Crystal record: Ca4PbTeSe4 (I4/m)

This crystal was derived from Sr4PbSe5 (I4/m) by replacing 20% of the Se by Te in an ordered pattern, then replacing Sr by Ca.

Method
The geometry is from r2SCAN (500 eV cutoff) under symmetry constraints. Single-point runs followed with the hybrid HSE06. Values from PBEsol and the machine-learned potential PET-OMAD-S follow a separate relaxation.

Computing times, on virtual CPUs of a shared Intel Xeon server
Method | k-points | One run
r2SCAN | 5×5×5 | 2.6 min on 1 CPU
PBEsol | 5×5×5 | 1.8 min on 1 CPU
r2SCAN+rVV10 | 5×5×5 | 2.2 min on 2 CPUs
HSE06 | 3×3×3 | 2.3 min on 2 CPUs
PET-OMAD-S | n/a | under 1 s on 1 CPU
One run is the wall time to compute the 10-atom cell from scratch, at fixed geometry with those k-points, plus any analysis of its bands, orbitals and charges, which differs between methods.

Spin-orbit coupling is left out of the properties listed below, though the crystal holds Pb and Te.

Structure
The crystal is tetragonal, I4/m (No. 87), with a = 9.600 Å, c = 6.113 Å. Its sites are Te 2b (0, 0, 1/2); Se 8h (0.307, 0.106, 0); Ca 8h (0.189, 0.392, 0); Pb 2a (0, 0, 0). Ca has 5 Se at 2.94 to 3.06 and 1 Te at 3.16 Å.

Properties
Property | r2SCAN | HSE06 | PBEsol | PET-OMAD-S
Band gap (eV) | 1.91 | 2.20 | 1.39 | n/a
Formation energy (eV/atom) | −1.901 | n/a | −1.656 | −1.653
Volume per atom (Å³) | 28.17 | n/a | 27.20 | 27.23
Mean static permittivity | 19.0 | n/a | 19.0 | n/a
Bulk modulus (GPa) | n/a | n/a | 50 | 48
Harmonic-mean electron mass (m_e) | 0.452 | n/a | 0.433 | n/a
Harmonic-mean hole mass (m_e) | 0.20 | n/a | 0.18 | n/a
Mean electronic permittivity | 7.16 | n/a | 8.36 | n/a
Shear modulus (GPa) | n/a | n/a | 30 | 28
Debye temperature from elasticity (K) | n/a | n/a | 271 | 263
Highest TO phonon at Γ (cm⁻¹) | 198 | n/a | 200 | 197

In r2SCAN the gap is indirect; the valence edge is mainly Te p and Pb s; the conduction edge is mainly Ca d.

Stability
At 0 K, r2SCAN finds no imaginary vibration at the zone centre.